Crystal record: CaTiH5 (Imma)

This crystal was modelled from CaTiF5 (C2/c) by replacing F by H.

Our DFT code relaxed the cell in r2SCAN, with our DFT code's soft PAW datasets, plane waves to 500 eV, Gaussian smearing of 0.1 eV. That geometry also served for PBEsol+SOC (VASP). A copy was also relaxed with PBEsol (our DFT code).

Computing times, on virtual CPUs of a shared AMD EPYC server
Method | k-points | One run
r2SCAN (our DFT code) | 7×7×5 | 2 min on 1 CPU
PBEsol (our DFT code) | 7×7×5 | 58 s on 1 CPU
PBEsol+SOC (VASP) | 7×7×5 | not given
r2SCAN+D3(BJ) (our DFT code) | 7×7×5 | 96 s on 1 CPU
HISS (our DFT code) | 7×7×5 | 2.5 min on 8 CPUs
HSE06 (our DFT code) | 7×7×5 | 2.8 min on 8 CPUs
PBEsol+DMFT (w2dynamics) | 6×6×6 | not given
One run is the wall time to compute the 14-atom cell from scratch, at fixed geometry with those k-points, plus any analysis of its bands, orbitals and charges, which differs between methods. DMFT's k-points and times are for primitive cells, which can have fewer atoms, and one run covers its bands and all the iterations of its loop.

The cell's proportions changed by 59% as it relaxed. A machine-learned potential finds that this structure, once disturbed, distorts and gains at least 189 meV per atom. r2SCAN tends to overstate a metal's moments. The density of states is a broadened average over interpolated bands, and can be 20% or more from the value at the Fermi level itself. Bulk CaTiH5 was computed with parallel spins. At its relaxed geometry under PBEsol, one antiparallel start ends within 15 meV per magnetic atom, so the true order is left open. That test may not hold for r2SCAN, which finds much larger moments.

data_CaTiH5
_symmetry_space_group_name_H-M 'Imma'
_symmetry_Int_Tables_number 74
_cell_length_a 6.576
_cell_length_b 7.022
_cell_length_c 6.817
_cell_angle_alpha 90
_cell_angle_beta 90
_cell_angle_gamma 90
loop_
_atom_site_label
_atom_site_fract_x
_atom_site_fract_y
_atom_site_fract_z
H1 0 0.75 0.1321
H2 0.2967 0.25 0.0142
H3 0.25 0.0117 0.25
Ca1 0 0.25 0.2183
Ti1 0.25 0.25 0.75

Property | r2SCAN | PBEsol | PBEsol+SOC
Formation energy (eV/atom) | −0.246 | −0.186 | n/a
Spin moment per atom (μB) | 0.14 | 0.11 | 0.12
Volume per atom (Å³) | 11.24 | 10.76 | n/a
Density of states within 0.4 eV of E_F (states/eV per atom) | 0.14 | 0.29 | 0.31
Highest phonon at Γ (cm⁻¹) | n/a | 1758 | n/a

It has no band gap in r2SCAN, and the states at the Fermi level are mainly Ti d. Dynamical mean-field theory (PBEsol+DMFT in w2dynamics; U = 4.6 eV and J = 0.57 eV on Ti d) describes the paramagnet at 600 K. Such results depend on U and J. The paramagnet is a Fermi liquid. It has a mass enhancement of 1.8 and no large unscreened d moment.

At 0 K, PBEsol finds it unstable, with imaginary vibration at the zone centre (down to 305i cm⁻¹).